Relaxed structures: Pb2ZrTiO6

Biaxial strain was applied to Pb2ZrTiO6 in the (0001) plane. Positive strain is tensile. The atoms and the rest of the lattice relaxed, so that the only stress is the imposed one.

Pb2ZrTiO6 (R3m), -1.6% biaxial strain in the (0001) plane, relaxed in PBEsol (VASP):
{"group": "R3m", "cell": {"a": 5.616, "c": 14.356}, "sites": [["O", "9b", 0.0013, 0.5007, 0.7555], ["O", "9b", 0.0201, 0.51, 0.2496], ["Pb", "3a", 0, 0, 0.2206], ["Pb", "3a", 0, 0, 0.7197], ["Ti", "3a", 0, 0, 0.4884], ["Zr", "3a", 0, 0, 0.9882]]}

Pb2ZrTiO6 (R3m), -0.8% biaxial strain in the (0001) plane, relaxed in PBEsol (VASP):
{"group": "R3m", "cell": {"a": 5.661, "c": 14.26}, "sites": [["O", "9b", 0.001, 0.5005, 0.7555], ["O", "9b", 0.0203, 0.5102, 0.25], ["Pb", "3a", 0, 0, 0.2207], ["Pb", "3a", 0, 0, 0.7192], ["Ti", "3a", 0, 0, 0.488], ["Zr", "3a", 0, 0, 0.9879]]}

Pb2ZrTiO6 (R3m), +0.8% biaxial strain in the (0001) plane, relaxed in PBEsol (VASP):
{"group": "R3m", "cell": {"a": 5.753, "c": 14.079}, "sites": [["O", "9b", 0.1668, 0.3335, 0.5777], ["O", "9b", 0.177, 0.3539, 0.0826], ["Pb", "3a", 0, 0, 0.2818], ["Pb", "3a", 0, 0, 0.7791], ["Ti", "3a", 0, 0, 0.513], ["Zr", "3a", 0, 0, 0.0128]]}

Pb2ZrTiO6 (R3m), +1.6% biaxial strain in the (0001) plane, relaxed in PBEsol (VASP):
{"group": "R3m", "cell": {"a": 5.798, "c": 13.995}, "sites": [["O", "9b", 0.0003, 0.5001, 0.2444], ["O", "9b", 0.177, 0.3539, 0.0823], ["Pb", "3a", 0, 0, 0.2823], ["Pb", "3a", 0, 0, 0.779], ["Ti", "3a", 0, 0, 0.5135], ["Zr", "3a", 0, 0, 0.0132]]}

Pb2ZrTiO6 (R3m), +1.6% biaxial strain in the (0001) plane, other dimensions held, relaxed in PBEsol (VASP):
{"group": "R3m", "cell": {"a": 5.798, "c": 14.167}, "sites": [["O", "9b", 0.0005, 0.5002, 0.2437], ["O", "9b", 0.1766, 0.3532, 0.0818], ["Pb", "3a", 0, 0, 0.284], ["Pb", "3a", 0, 0, 0.7808], ["Ti", "3a", 0, 0, 0.5135], ["Zr", "3a", 0, 0, 0.0131]]}
